Relaxed structures: MgZn4Se4Te

In MgZn4Se4Te, a fraction x of the Te atoms was replaced by S. Every composition used one cell of 20 atoms with 2 of these sites, and the atoms and the lattice relaxed.

MgZn4Se4Te (C2), relaxed in HSE06 (VASP):
{"group": "C2", "cell": {"a": 5.837, "b": 29.187, "c": 4.127, "beta": 134.99}, "sites": [["Mg", "2a", 0, 0.2033, 0], ["Se", "2b", 0, 0.2553, 0.5], ["Se", "2b", 0, 0.4452, 0.5], ["Se", "2b", 0, 0.6511, 0.5], ["Se", "2b", 0, 0.8503, 0.5], ["Te", "2b", 0, 0.0481, 0.5], ["Zn", "2a", 0, 0.3976, 0], ["Zn", "2a", 0, 0.6033, 0], ["Zn", "2a", 0, 0.8028, 0], ["Zn", "2a", 0, 0.9929, 0]]}

MgZn4Se4Te (started in C2), relaxed in PBEsol (GPAW) (doubtful: it relaxed to a cell whose proportions differ from the given one's by over 8%):
{"group": "Imm2", "cell": {"a": 4.087, "b": 4.089, "c": 28.894}, "sites": [["Mg", "2a", 0, 0, 0.2032], ["Se", "2b", 0, 0.5, 0.1499], ["Se", "2b", 0, 0.5, 0.3509], ["Se", "2b", 0, 0.5, 0.7564], ["Se", "2b", 0, 0.5, 0.9453], ["Te", "2b", 0, 0.5, 0.5476], ["Zn", "2a", 0, 0, 0.398], ["Zn", "2a", 0, 0, 0.6024], ["Zn", "2a", 0, 0, 0.8036], ["Zn", "2a", 0, 0, 0.9927]]}

MgZn4Se4Te (C2), relaxed in r2SCAN (VASP):
{"group": "C2", "cell": {"a": 5.812, "b": 29.032, "c": 4.111, "beta": 134.97}, "sites": [["Mg", "2a", 0, 0.7967, 0], ["Se", "2b", 0, 0.1494, 0.5], ["Se", "2b", 0, 0.3492, 0.5], ["Se", "2b", 0, 0.5549, 0.5], ["Se", "2b", 0, 0.7443, 0.5], ["Te", "2b", 0, 0.9522, 0.5], ["Zn", "2a", 0, 0.0073, 0], ["Zn", "2a", 0, 0.1968, 0], ["Zn", "2a", 0, 0.397, 0], ["Zn", "2a", 0, 0.6022, 0]]}

Mg2Zn8Se8TeS (C2), relaxed in PBEsol (GPAW) (doubtful: it relaxed to a cell whose proportions differ from the given one's by over 8%):
{"group": "C2", "cell": {"a": 5.698, "b": 28.64, "c": 5.698, "beta": 90.0}, "sites": [["Mg", "4c", 0.2463, 0.0494, 0.2454], ["S", "2b", 0, 0.7025, 0.5], ["Se", "2a", 0, 0.3988, 0], ["Se", "2a", 0, 0.6042, 0], ["Se", "2a", 0, 0.8007, 0], ["Se", "2a", 0, 0.9939, 0], ["Se", "2b", 0, 0.104, 0.5], ["Se", "2b", 0, 0.3009, 0.5], ["Se", "2b", 0, 0.4958, 0.5], ["Se", "2b", 0, 0.8967, 0.5], ["Te", "2a", 0, 0.2025, 0], ["Zn", "4c", 0.2324, 0.6529, 0.268], ["Zn", "4c", 0.2325, 0.752, 0.7321], ["Zn", "4c", 0.2459, 0.3493, 0.755], ["Zn", "4c", 0.2497, 0.9463, 0.7456]]}

Mg2Zn8Se8TeS (C2), relaxed in r2SCAN (VASP):
{"group": "C2", "cell": {"a": 5.73, "b": 28.757, "c": 5.728, "beta": 90.0}, "sites": [["Mg", "4c", 0.247, 0.9507, 0.7541], ["S", "2b", 0, 0.2978, 0.5], ["Se", "2a", 0, 0.0053, 0], ["Se", "2a", 0, 0.1991, 0], ["Se", "2a", 0, 0.3966, 0], ["Se", "2a", 0, 0.601, 0], ["Se", "2b", 0, 0.1027, 0.5], ["Se", "2b", 0, 0.5037, 0.5], ["Se", "2b", 0, 0.699, 0.5], ["Se", "2b", 0, 0.8969, 0.5], ["Te", "2a", 0, 0.7978, 0], ["Zn", "4c", 0.2324, 0.2479, 0.2681], ["Zn", "4c", 0.2326, 0.3477, 0.7317], ["Zn", "4c", 0.2459, 0.6504, 0.2457], ["Zn", "4c", 0.2496, 0.0533, 0.2533]]}

MgZn4Se4S (C2), relaxed in HSE06 (VASP):
{"group": "C2", "cell": {"a": 5.675, "b": 28.574, "c": 4.013, "beta": 134.98}, "sites": [["Mg", "2a", 0, 0.1979, 0], ["S", "2b", 0, 0.548, 0.5], ["Se", "2b", 0, 0.1431, 0.5], ["Se", "2b", 0, 0.353, 0.5], ["Se", "2b", 0, 0.7528, 0.5], ["Se", "2b", 0, 0.9531, 0.5], ["Zn", "2a", 0, 0.003, 0], ["Zn", "2a", 0, 0.4031, 0], ["Zn", "2a", 0, 0.593, 0], ["Zn", "2a", 0, 0.803, 0]]}

MgZn4Se4S (started in C2), relaxed in PBEsol (GPAW) (doubtful: it relaxed to a cell whose proportions differ from the given one's by over 8%):
{"group": "Imm2", "cell": {"a": 3.976, "b": 3.978, "c": 28.319}, "sites": [["Mg", "2b", 0, 0.5, 0.8022], ["S", "2a", 0, 0, 0.9526], ["Se", "2a", 0, 0, 0.1464], ["Se", "2a", 0, 0, 0.3582], ["Se", "2a", 0, 0, 0.5468], ["Se", "2a", 0, 0, 0.7461], ["Zn", "2b", 0, 0.5, 0.1962], ["Zn", "2b", 0, 0.5, 0.408], ["Zn", "2b", 0, 0.5, 0.5966], ["Zn", "2b", 0, 0.5, 0.9971]]}

MgZn4Se4S (C2), relaxed in r2SCAN (VASP):
{"group": "C2", "cell": {"a": 5.654, "b": 28.377, "c": 4.0, "beta": 134.94}, "sites": [["Mg", "2a", 0, 0.8022, 0], ["S", "2b", 0, 0.4523, 0.5], ["Se", "2b", 0, 0.0469, 0.5], ["Se", "2b", 0, 0.2468, 0.5], ["Se", "2b", 0, 0.6466, 0.5], ["Se", "2b", 0, 0.8575, 0.5], ["Zn", "2a", 0, 0.1966, 0], ["Zn", "2a", 0, 0.4075, 0], ["Zn", "2a", 0, 0.5967, 0], ["Zn", "2a", 0, 0.997, 0]]}
